Na2MnRhF7 (Imma)

The starting structure is that of Na2MgFeF7 (Imma), with Mg replaced by Mn, and Fe replaced by Rh.

Method
VASP relaxed the atoms and the lattice in PBE+U, with PBE PAW potentials (F, Na_pv, Mn_pv, Rh_pv), a 520 eV cutoff, Gaussian smearing of 0.05 eV, U = 3.9 eV on Mn d and 4×4×4 k-points along the computed cell's own vectors. r2SCAN was run once at that geometry, with no U, from the same starting spins. The spins are collinear and spin–orbit coupling is left out, so no moment has an orbital part. An atom's moment is the part within a sphere round it, so the atoms' moments needn't add up to the cell's. In a test, such moments on V to Ni lay typically 0.2 to 0.4 μB from measured ordered moments. In a test, a search of spin orders like the one below ended with antiparallel spins for three in four known antiferromagnets, and with parallel ones for seven in eight ferromagnets.

Computing times, on virtual CPUs of a shared server
Method | k-points | Work | Runs | Total CPU time
PBE+U (VASP) | 4×4×4 | 1 cell of 22 atoms, relaxed | 5 | 3.1 h
r2SCAN (VASP) | 4×4×4 | 1 cell of 22 atoms, fixed geometry | 1 | 1.7 h
A total includes any relaxation, mostly from another method's geometry, and further runs for band edges, spin states, other properties or references, whose cells and meshes can differ.

The PBE+U formation energy is against the pure elements, each relaxed by the same method but with no U on Mn. It includes the fitted corrections of Wang et al. (2021) that the Materials Project uses: −0.462 eV for each F and −1.668 eV for each Mn. In a test on known compounds, such values lay typically 0.05 eV per atom from measured enthalpies, and over 0.18 in one case of ten. It doesn't show whether the crystal is stable against other compounds.

Results
Net spin moment of the 22-atom cell: PBE+U gives 0.00 μB, r2SCAN gives 0.00 μB
Formation energy: PBE+U gives −2.621 eV/atom
Volume: PBE+U gives 13.97 Å³ per atom

In PBE+U the state given has antiparallel spins that cancel, and a gap at the computed k-points. Its spins started with sizes of 5 μB on Mn. The crystal was first relaxed from a start with parallel spins, and one other pattern of signs was then tried at that geometry. That lay 8 meV per atom of Mn below the first state, so it was relaxed in its turn and is the one given. The first had parallel spins, with a net moment of 10.00 μB for this cell. So small a difference leaves the true order open. The relaxation kept the symmetry of the atoms and their starting spins. Any distortions of under 0.02 Å were then averaged out.

Structure
The crystal is orthorhombic (Imma). Its 22-atom cell in fractional coordinates:
a, b, c = 7.575, 7.575, 7.575 Å; α, β, γ = 120.55°, 89.99°, 119.47°
F 0.8232 0.7325 0.0907
F 0.1418 0.7325 0.4093
F 0.5643 0.6515 0.3184
F 0.833 0.2458 0.1816
F 0.833 0.6515 0.5872
F 0.5643 0.2458 0.9128
F 0.4357 0.7542 0.0872
F 0.167 0.3485 0.4128
F 0.167 0.7542 0.8184
F 0.4357 0.3485 0.6816
F 0.6118 0.8618 0.75
F 0.1768 0.2675 0.9093
F 0.8582 0.2675 0.5907
F 0.3882 0.1382 0.25
Na 0 0 0
Na 0.5 0 0.5
Na 0 0.5 0
Na 0 0 0.5
Mn 0.5 0 0
Mn 0.5 0.5 0.5
Rh 0.5 0.5 0
Rh 0 0.5 0.5

Spin moments in μB, in the same order of atoms:
PBE+U: 0.00 0.00 −0.02 0.02 −0.02 0.02 0.02 −0.02 0.02 −0.02 0.00 0.00 0.00 0.00 0.00 0.00 0.00 0.00 4.64 −4.64 0.00 0.00
r2SCAN: 0.00 0.00 −0.02 0.02 −0.02 0.02 0.02 −0.02 0.02 −0.02 0.00 0.00 0.00 0.00 0.00 0.00 0.00 0.00 4.56 −4.56 0.00 0.00